Relaxed structures: PdPtAsI

Sheets with different numbers of (0001) layers were taken from layered PdPtAsI, stacked as in the bulk. Indices refer to the conventional cell of the ordered crystal (R3m). Each sheet stands free in vacuum, and its atoms and in-plane lattice relaxed.

A sheet of PdPtAsI (R3m), 1 layer, unstable to distortion according to a learned potential, relaxed in PBE+D3(BJ) (VASP):
4
Lattice="3.9616 0 0 -1.9808 3.4309 0 0 0 16.6461" pbc="T T F"
I 0 0 6.475
Pt 1.981 1.144 7.992
Pd 0 2.287 9.422
As 0 0 10.116

A sheet of PdPtAsI (R3m), 2 layers, relaxed in PBE+D3(BJ) (VASP):
8
Lattice="3.9584 0 0 -1.9792 3.4281 0 0 0 22.8052" pbc="T T F"
I 0 0 6.487
Pt 1.979 1.143 7.976
Pd 0 2.285 9.373
As 0 0 10.173
I 1.979 1.143 12.644
Pt 0 2.285 14.139
Pd 0 0 15.579
As 1.979 1.143 16.275

A sheet of PdPtAsI (R3m), 3 layers, relaxed in PBE+D3(BJ) (VASP):
12
Lattice="3.9606 0 0 -1.9803 3.43 0 0 0 28.9643" pbc="T T F"
I 0 0 6.475
Pt 1.98 1.143 7.971
Pd 0 2.287 9.368
As 0 0 10.149
I 1.98 1.143 12.657
Pt 0 2.287 14.135
Pd 0 0 15.537
As 1.98 1.143 16.32
I 0 2.287 18.814
Pt 0 0 20.314
Pd 1.98 1.143 21.746
As 0 2.287 22.44
